Relaxed structures: TaCu3Zn2

In TaCu3Zn2, every Cu atom was replaced by Rh, Ag or Au. Each began in the structure of TaCu3Zn2, and the atoms and the lattice relaxed within its symmetry.

TaCu3Zn2 (P4/mmm), relaxed in OFR2 (VASP):
{"group": "P4/mmm", "cell": {"a": 2.808, "c": 9.955}, "sites": [["Cu", "1d", 0.5, 0.5, 0.5], ["Cu", "2h", 0.5, 0.5, 0.1864], ["Ta", "1a", 0, 0, 0], ["Zn", "2g", 0, 0, 0.3413]]}

TaCu3Zn2 (P4/mmm), relaxed in HSEsol (our DFT code):
{"group": "P4/mmm", "cell": {"a": 2.829, "c": 9.865}, "sites": [["Cu", "1d", 0.5, 0.5, 0.5], ["Cu", "2h", 0.5, 0.5, 0.1868], ["Ta", "1a", 0, 0, 0], ["Zn", "2g", 0, 0, 0.3405]]}

TaCu3Zn2 (P4/mmm), relaxed in HSE06 (our DFT code):
{"group": "P4/mmm", "cell": {"a": 2.856, "c": 10.041}, "sites": [["Cu", "1d", 0.5, 0.5, 0.5], ["Cu", "2h", 0.5, 0.5, 0.1849], ["Ta", "1a", 0, 0, 0], ["Zn", "2g", 0, 0, 0.3394]]}

TaRh3Zn2 (P4/mmm), relaxed in PBEsol (our DFT code):
{"group": "P4/mmm", "cell": {"a": 3.12, "c": 8.695}, "sites": [["Rh", "1d", 0.5, 0.5, 0.5], ["Rh", "2h", 0.5, 0.5, 0.1689], ["Ta", "1a", 0, 0, 0], ["Zn", "2g", 0, 0, 0.3438]]}

TaRh3Zn2 (P4/mmm), relaxed in r2SCAN+SOC (our DFT code):
{"group": "P4/mmm", "cell": {"a": 3.136, "c": 8.733}, "sites": [["Rh", "1d", 0.5, 0.5, 0.5], ["Rh", "2h", 0.5, 0.5, 0.1676], ["Ta", "1a", 0, 0, 0], ["Zn", "2g", 0, 0, 0.3444]]}

TaRh3Zn2 (P4/mmm), relaxed in HSE06 (our DFT code):
{"group": "P4/mmm", "cell": {"a": 3.131, "c": 8.796}, "sites": [["Rh", "1d", 0.5, 0.5, 0.5], ["Rh", "2h", 0.5, 0.5, 0.1648], ["Ta", "1a", 0, 0, 0], ["Zn", "2g", 0, 0, 0.3446]]}

TaAg3Zn2 (P4/mmm), relaxed in PBEsol (our DFT code):
{"group": "P4/mmm", "cell": {"a": 2.836, "c": 11.744}, "sites": [["Ag", "1d", 0.5, 0.5, 0.5], ["Ag", "2h", 0.5, 0.5, 0.1812], ["Ta", "1a", 0, 0, 0], ["Zn", "2g", 0, 0, 0.3395]]}

TaAg3Zn2 (P4/mmm), relaxed in r2SCAN+SOC (our DFT code):
{"group": "P4/mmm", "cell": {"a": 2.861, "c": 11.809}, "sites": [["Ag", "1d", 0.5, 0.5, 0.5], ["Ag", "2h", 0.5, 0.5, 0.1817], ["Ta", "1a", 0, 0, 0], ["Zn", "2g", 0, 0, 0.3393]]}

TaAg3Zn2 (P4/mmm), relaxed in HSE06 (our DFT code):
{"group": "P4/mmm", "cell": {"a": 2.851, "c": 12.197}, "sites": [["Ag", "1d", 0.5, 0.5, 0.5], ["Ag", "2h", 0.5, 0.5, 0.1788], ["Ta", "1a", 0, 0, 0], ["Zn", "2g", 0, 0, 0.3371]]}

TaAu3Zn2 (P4/mmm), relaxed in PBEsol (our DFT code):
{"group": "P4/mmm", "cell": {"a": 2.942, "c": 11.025}, "sites": [["Au", "1d", 0.5, 0.5, 0.5], ["Au", "2h", 0.5, 0.5, 0.177], ["Ta", "1a", 0, 0, 0], ["Zn", "2g", 0, 0, 0.3392]]}

TaAu3Zn2 (P4/mmm), relaxed in OFR2 (VASP):
{"group": "P4/mmm", "cell": {"a": 2.944, "c": 11.048}, "sites": [["Au", "1d", 0.5, 0.5, 0.5], ["Au", "2h", 0.5, 0.5, 0.177], ["Ta", "1a", 0, 0, 0], ["Zn", "2g", 0, 0, 0.3391]]}

TaAu3Zn2 (P4/mmm), relaxed in r2SCAN+SOC (our DFT code):
{"group": "P4/mmm", "cell": {"a": 2.956, "c": 11.065}, "sites": [["Au", "1d", 0.5, 0.5, 0.5], ["Au", "2h", 0.5, 0.5, 0.1774], ["Ta", "1a", 0, 0, 0], ["Zn", "2g", 0, 0, 0.3391]]}

TaAu3Zn2 (P4/mmm), relaxed in HSEsol (our DFT code):
{"group": "P4/mmm", "cell": {"a": 2.928, "c": 11.123}, "sites": [["Au", "1d", 0.5, 0.5, 0.5], ["Au", "2h", 0.5, 0.5, 0.1771], ["Ta", "1a", 0, 0, 0], ["Zn", "2g", 0, 0, 0.3384]]}

TaAu3Zn2 (P4/mmm), relaxed in HSE06 (our DFT code):
{"group": "P4/mmm", "cell": {"a": 2.958, "c": 11.245}, "sites": [["Au", "1d", 0.5, 0.5, 0.5], ["Au", "2h", 0.5, 0.5, 0.1758], ["Ta", "1a", 0, 0, 0], ["Zn", "2g", 0, 0, 0.3377]]}

TaAu3Zn2 (P4/mmm), held on the lattice of TaCu3Zn2, relaxed in r2SCAN (our DFT code):
{"group": "P4/mmm", "cell": {"a": 2.822, "c": 9.965}, "sites": [["Au", "1d", 0.5, 0.5, 0.5], ["Au", "2h", 0.5, 0.5, 0.1856], ["Ta", "1a", 0, 0, 0], ["Zn", "2g", 0, 0, 0.3424]]}

TaAu3Zn2 (P4/mmm), held on the lattice of TaCu3Zn2, relaxed in PBEsol (our DFT code):
{"group": "P4/mmm", "cell": {"a": 2.806, "c": 9.95}, "sites": [["Au", "1d", 0.5, 0.5, 0.5], ["Au", "2h", 0.5, 0.5, 0.185], ["Ta", "1a", 0, 0, 0], ["Zn", "2g", 0, 0, 0.3422]]}

TaAu3Zn2 (P4/mmm), held on the lattice of TaCu3Zn2, relaxed in r2SCAN+SOC (our DFT code):
{"group": "P4/mmm", "cell": {"a": 2.824, "c": 9.951}, "sites": [["Au", "1d", 0.5, 0.5, 0.5], ["Au", "2h", 0.5, 0.5, 0.1855], ["Ta", "1a", 0, 0, 0], ["Zn", "2g", 0, 0, 0.3423]]}

TaAu3Zn2 (P4/mmm), held on the lattice of TaCu3Zn2, relaxed in HSE06 (our DFT code):
{"group": "P4/mmm", "cell": {"a": 2.856, "c": 10.041}, "sites": [["Au", "1d", 0.5, 0.5, 0.5], ["Au", "2h", 0.5, 0.5, 0.1852], ["Ta", "1a", 0, 0, 0], ["Zn", "2g", 0, 0, 0.3425]]}
